Computed properties of SrOs4Sb12 (Im-3)

SrOs4Sb12 was built from EuOs4Sb12 (Im-3) by replacing Eu by Ca, then replacing Ca by Sr.

PBE: plane-wave DFT, gave the structure
PET-OMAD-S: machine-learned potential, relaxed for itself
r2SCAN+D3(BJ): meta-GGA DFT, relaxed for itself

Computing times, on virtual CPUs of a shared Intel Xeon (Granite Rapids) server
Method | k-points | One run
PBE | 5×5×5 | 34 s on 1 CPU
r2SCAN+D3(BJ) | 5×5×5 | 64 s on 1 CPU
PET-OMAD-S | n/a | under 1 s on 1 CPU
One run is the wall time to compute the 17-atom cell from scratch, at fixed geometry with those k-points, plus any analysis of its bands, orbitals and charges, which differs between methods.

The density of states is a broadened average over interpolated bands, and can be 20% or more from the value at the Fermi level itself. The orbitals' densities at the program's own Fermi level add up to more than the PBE density of states. Two such values in three are over 10% too low, and some by half.

data_SrOs4Sb12
_symmetry_space_group_name_H-M 'Im-3'
_symmetry_Int_Tables_number 204
_cell_length_a 9.447
_cell_length_b 9.447
_cell_length_c 9.447
_cell_angle_alpha 90
_cell_angle_beta 90
_cell_angle_gamma 90
loop_
_atom_site_label
_atom_site_fract_x
_atom_site_fract_y
_atom_site_fract_z
Sb1 0 0.1578 0.3415
Sr1 0 0 0
Os1 0.25 0.25 0.25

At 0 K, PET-OMAD-S finds no imaginary vibration at the zone centre.

Formation energy (eV/atom): PBE gives −0.127, PET-OMAD-S gives −0.144, r2SCAN+D3(BJ) gives −0.220
Volume per atom (Å³): PBE gives 24.80, PET-OMAD-S gives 23.88, r2SCAN+D3(BJ) gives 23.94
Bulk modulus (GPa): PET-OMAD-S gives 92
Density of states within 0.4 eV of E_F (states/eV per atom): PBE gives 0.52, r2SCAN+D3(BJ) gives 0.50

It has no band gap in PBE, and the states at the Fermi level are mainly Os d and Sb p.

The measured lattice constant a is 9.33134 Å (quoted by Kimura et al., 2007), while PBE gives 9.447 Å. The measured volume per atom is 23.9 Å³ (quoted by Kimura et al., 2007), while PBE gives 24.80 Å³.